Crystal record: FePbSi (Ima2)

FePbSi was built from FeSn2 (I4/mcm) by replacing 50% of the Sn by Pb in an ordered pattern, then replacing Sn by Si.

Method
PBEsol: plane-wave DFT (VASP), gave the structure
MACE-MPA-0: machine-learned potential, relaxed for itself
r2SCAN: meta-GGA DFT (VASP), at the PBEsol geometry

Computing times, on virtual CPUs of a shared Intel Xeon server
Method | k-points | One run
PBEsol (VASP) | 8×8×8 | not given
r2SCAN (VASP) | 8×8×8 | not given
MACE-MPA-0 | n/a | under 1 s on 1 CPU
PBEsol+DMFT (w2dynamics) | 8×8×8 | 5.6 min on 8 CPUs
One run is the wall time to compute the 6-atom cell from scratch, at fixed geometry with those k-points, plus any analysis of its bands, orbitals and charges, which differs between methods. DMFT's k-points and times are for primitive cells, which can have fewer atoms, and one run covers its bands and all the iterations of its loop.

A machine-learned potential finds that this structure, once disturbed, distorts and gains at least 62 meV per atom. Bulk FePbSi was computed with parallel spins. At its relaxed geometry under PBEsol, the lower of two antiparallel starts ends about 20 meV per magnetic atom lower, so the moment, gap and stability given are not the ground state's.

Properties
Method | Formation energy (eV/atom) | Spin moment per atom (μB) | Volume per atom (Å³) | Bulk modulus (GPa)
PBEsol | 0.227 | 0.42 | 16.31 | n/a
MACE-MPA-0 | 0.341 | n/a | 17.28 | 89
r2SCAN | n/a | 0.57 | n/a | n/a

It has no band gap in PBEsol, and the states at the Fermi level are mainly Fe d. Dynamical mean-field theory (PBEsol+DMFT in w2dynamics; U = 6.6 eV and J = 0.82 eV on Fe d) describes the paramagnet at 600 K. Such results depend on U and J. The paramagnet is a metal whose quasiparticles are damped, so its mass enhancement is rough. It has a mass enhancement of 2.8 and unscreened d moments of up to 1.0 μB.

Stability
At 0 K, MACE-MPA-0 finds it unstable, with imaginary vibration in a supercell of 48 atoms (down to 68i cm⁻¹). In PBEsol it is unstable against its elements.

Structure
The crystal is orthorhombic (Ima2). Its primitive cell in POSCAR format:
FePbSi
1.0
-3.125 3.0595 2.5595
3.125 -3.0595 2.5595
3.125 3.0595 -2.5595
Fe Pb Si
2 2 2
Direct
0.7733 0.75 0.0233
0.2733 0.25 0.0233
0.151 0.6475 0.7985
0.651 0.8525 0.5036
0.8256 0.3295 0.1551
0.3256 0.1705 0.4961